Crystal record: Mg2CdCaTe4 (Cm)

Mg2CdCaTe4 was derived from Mg2CdZnS4 (Cm; itself made from ZnS by substitution) by replacing Zn by Ca, then replacing S by Te.

Method
We optimised the atoms and lattice with plane-wave r2SCAN in VASP, keeping the symmetry. We then ran the hybrid HSE06@PBE (GPAW) on the result. For comparison we relaxed it with PBEsol (VASP).

Computing times, on virtual CPUs of a shared server
Method | k-points | One run
r2SCAN (VASP) | 6×4×6 | not given
r2SCAN (GPAW) | 6×4×6 | 27 min on 8 CPUs
PBEsol (VASP) | 6×4×6 | not given
SCAN (GPAW) | 6×4×6 | 26 min on 8 CPUs
HSE06@PBE (GPAW) | 4×2×4 | 7.9 min on 6 CPUs
One run is the wall time to compute the 8-atom cell from scratch, at fixed geometry with those k-points, plus any analysis of its bands, orbitals and charges, which differs between methods.

Spin-orbit coupling is left out of the properties listed below, though the crystal holds Te.

Structure
The crystal is monoclinic, Cm (No. 8), with a = 17.361 Å, b = 4.684 Å, c = 8.127 Å, β = 117.4°. Its sites are Mg 2a (0.4944, 0, 0.828), 2a (0.0073, 0, 0.341); Te 2a (0.3125, 0, 0.634), 2a (0.5625, 0, 0.224), 2a (0.8267, 0, 0.171), 2a (0.0498, 0, 0.720); Ca 2a (0.2470, 0, 0.921); Cd 2a (0.7497, 0, 0.412). Ca has 4 Te at 2.99 to 3.04 Å; Mg has 4 Te at 2.78 to 2.87 Å; Cd has 4 Te at 2.83 to 2.89 Å.

Properties
Property | r2SCAN | HSE06@PBE | PBEsol
Band gap (eV) | 2.29 | 2.49 | 1.78
Formation energy (eV/atom) | −1.052 | n/a | −0.817
Volume per atom (Å³) | 36.67 | n/a | 35.90
Bulk modulus (GPa) | n/a | n/a | 33
Harmonic-mean electron mass (m_e) | 0.215 | n/a | 0.176
Shear modulus (GPa) | n/a | n/a | 7

In r2SCAN the gap is direct; the valence edge is mainly Te p; the conduction edge is mainly Cd s and Te s.

Stability
At 0 K, PBEsol finds no imaginary vibration at the zone centre.